Relaxed structures: SrSe

In SrSe, a fraction x of the Se atoms was replaced by Te. Every composition used one cell of 8 atoms with 4 of these sites, and the atoms and the lattice relaxed.

SrSe (Fm-3m), relaxed in PBE+D3(BJ) (CP2K):
{"group": "Fm-3m", "cell": {"a": 6.246}, "sites": [["Se", "4b", 0, 0, 0.5], ["Sr", "4a", 0, 0, 0]]}

Sr4TeSe3 (Pm-3m), relaxed in PBEsol (VASP):
{"group": "Pm-3m", "cell": {"a": 6.32}, "sites": [["Se", "3d", 0, 0, 0.5], ["Sr", "1a", 0, 0, 0], ["Sr", "3c", 0, 0.5, 0.5], ["Te", "1b", 0.5, 0.5, 0.5]]}

Sr2TeSe (P4/mmm), relaxed in PBEsol (VASP):
{"group": "P4/mmm", "cell": {"a": 4.543, "c": 6.427}, "sites": [["Se", "1c", 0.5, 0.5, 0], ["Sr", "1a", 0, 0, 0], ["Sr", "1d", 0.5, 0.5, 0.5], ["Te", "1b", 0, 0, 0.5]]}

Sr2TeSe (P4/mmm), relaxed in PBE (Quantum ESPRESSO):
{"group": "P4/mmm", "cell": {"a": 4.613, "c": 6.526}, "sites": [["Se", "1c", 0.5, 0.5, 0], ["Sr", "1a", 0, 0, 0], ["Sr", "1d", 0.5, 0.5, 0.5], ["Te", "1b", 0, 0, 0.5]]}

Sr2TeSe (P4/mmm), relaxed in PBE+D3(BJ) (CP2K):
{"group": "P4/mmm", "cell": {"a": 4.557, "c": 6.447}, "sites": [["Se", "1c", 0.5, 0.5, 0], ["Sr", "1a", 0, 0, 0], ["Sr", "1d", 0.5, 0.5, 0.5], ["Te", "1b", 0, 0, 0.5]]}

Sr4Te3Se (Pm-3m), relaxed in PBEsol (VASP):
{"group": "Pm-3m", "cell": {"a": 6.524}, "sites": [["Se", "1a", 0, 0, 0], ["Sr", "1b", 0.5, 0.5, 0.5], ["Sr", "3d", 0, 0, 0.5], ["Te", "3c", 0, 0.5, 0.5]]}

SrTe (Fm-3m), relaxed in PBE+D3(BJ) (CP2K):
{"group": "Fm-3m", "cell": {"a": 6.61}, "sites": [["Sr", "4a", 0, 0, 0], ["Te", "4b", 0, 0, 0.5]]}
